Relaxed structures: Ba2Pd4InSn3

One point defect at a time was put into Ba2Pd4InSn3: Pd vacancy (site 2 of 3); In-on-Pd antisite (site 3 of 3). The perfect cell has 30 atoms. Its lattice was held, and the atoms relaxed.

Ba2Pd4InSn3 (P-4m2), relaxed in r2SCAN:
{"group": "P-4m2", "cell": {"a": 4.781, "c": 10.732}, "sites": [["Ba", "2g", 0, 0.5, 0.7551], ["In", "1c", 0.5, 0.5, 0.5], ["Pd", "1a", 0, 0, 0], ["Pd", "1b", 0.5, 0.5, 0], ["Pd", "2g", 0, 0.5, 0.3707], ["Sn", "1d", 0, 0, 0.5], ["Sn", "2g", 0, 0.5, 0.1158]]}

Ba2Pd4InSn3 (P-4m2), relaxed in PBEsol:
{"group": "P-4m2", "cell": {"a": 4.733, "c": 10.605}, "sites": [["Ba", "2g", 0, 0.5, 0.7551], ["In", "1c", 0.5, 0.5, 0.5], ["Pd", "1a", 0, 0, 0], ["Pd", "1b", 0.5, 0.5, 0], ["Pd", "2g", 0, 0.5, 0.3709], ["Sn", "1d", 0, 0, 0.5], ["Sn", "2g", 0, 0.5, 0.1177]]}

A neutral Pd vacancy (site 2 of 3) in Ba2Pd4InSn3 (P-4m2), 30-atom cell, relaxed in r2SCAN:
{"group": "C222", "cell": {"a": 6.761, "b": 20.282, "c": 10.732}, "sites": [["Ba", "4k", 0.25, 0.25, 0.7503], ["Ba", "8l", 0.2494, 0.4186, 0.2407], ["In", "2c", 0, 0.5, 0.5], ["In", "4h", 0, 0.1621, 0.5], ["Pd", "2a", 0, 0, 0], ["Pd", "4g", 0, 0.1713, 0], ["Pd", "4g", 0, 0.3291, 0], ["Pd", "4k", 0.25, 0.25, 0.3789], ["Pd", "8l", 0.2484, 0.4186, 0.6374], ["Sn", "2d", 0, 0, 0.5], ["Sn", "4h", 0, 0.3367, 0.5], ["Sn", "4k", 0.25, 0.25, 0.1243], ["Sn", "8l", 0.2457, 0.4158, 0.8942]]}

A neutral Pd vacancy (site 2 of 3) in Ba2Pd4InSn3 (P-4m2), 30-atom cell, relaxed in PBEsol:
{"group": "C222", "cell": {"a": 6.693, "b": 20.08, "c": 10.605}, "sites": [["Ba", "4k", 0.25, 0.25, 0.751], ["Ba", "8l", 0.2472, 0.0816, 0.2414], ["In", "2c", 0, 0.5, 0.5], ["In", "4h", 0, 0.1623, 0.5], ["Pd", "2a", 0, 0, 0], ["Pd", "4g", 0, 0.1701, 0], ["Pd", "4g", 0, 0.3278, 0], ["Pd", "4k", 0.25, 0.25, 0.3792], ["Pd", "8l", 0.2478, 0.4188, 0.6381], ["Sn", "2d", 0, 0, 0.5], ["Sn", "4h", 0, 0.3368, 0.5], ["Sn", "4k", 0.25, 0.25, 0.1263], ["Sn", "8l", 0.2397, 0.417, 0.8945]]}

A neutral In-on-Pd antisite (site 3 of 3) in Ba2Pd4InSn3 (P-4m2), 30-atom cell, relaxed in r2SCAN:
30
Lattice="4.7806 4.7806 0 -9.5611 4.7806 0 0 0 10.7324" pbc="T T T"
Pd -2.539 2.389 0.031
Pd 0.011 4.92 0.02
Pd -7.022 7.172 0.031
Pd -4.791 9.422 0.02
Sn -7.18 4.776 1.23
Sn -2.381 4.785 1.23
Sn 2.39 4.781 1.252
Ba -4.797 2.424 2.597
Ba -4.764 7.137 2.597
Ba 0 2.39 2.677
Pd -7.164 4.78 3.946
Pd -2.397 4.781 3.946
Pd 2.39 4.781 3.956
In -2.49 2.393 5.312
Sn -4.781 4.781 5.341
Sn -0.004 4.885 5.29
In -7.071 7.168 5.312
In -2.39 7.171 5.335
Sn -4.777 9.457 5.29
Pd -4.819 2.413 6.742
Pd -4.742 7.148 6.742
In 0 2.39 6.928
Ba -7.165 4.788 8.088
Ba -2.397 4.773 8.088
Ba 2.39 4.781 8.129
Sn -4.832 2.438 9.419
Sn -4.729 7.123 9.419
Sn 0 2.39 9.846
Pd -4.781 4.781 10.724
Pd -2.39 7.171 10.717

A neutral In-on-Pd antisite (site 3 of 3) in Ba2Pd4InSn3 (P-4m2), 30-atom cell, relaxed in PBEsol:
30
Lattice="4.733 4.733 0 -9.4659 4.733 0 0 0 10.605" pbc="T T T"
Pd -2.542 2.383 0.03
Pd -0.007 4.901 0.018
Pd -6.924 7.083 0.03
Pd -4.726 9.297 0.018
Sn -7.102 4.722 1.243
Sn -2.364 4.744 1.243
Sn 2.366 4.733 1.231
Ba -4.742 2.394 2.573
Ba 0 2.366 2.64
Ba -4.724 7.072 2.573
Pd -7.097 4.74 3.909
Pd -2.369 4.726 3.909
Pd 2.366 4.733 3.897
Sn 0.003 4.815 5.228
Sn -4.736 9.384 5.228
In -2.434 2.361 5.252
Sn -4.733 4.733 5.272
In -7.032 7.105 5.252
In -2.366 7.099 5.265
Pd -4.759 2.383 6.635
Pd -4.707 7.083 6.635
In 0 2.366 6.889
Ba -7.098 4.742 7.988
Ba -2.367 4.724 7.988
Ba 2.366 4.733 8.046
Sn -4.797 2.429 9.265
Sn -4.669 7.037 9.265
Sn 0 2.366 9.761
Pd -4.733 4.733 10.597
Pd -2.366 7.099 10.59
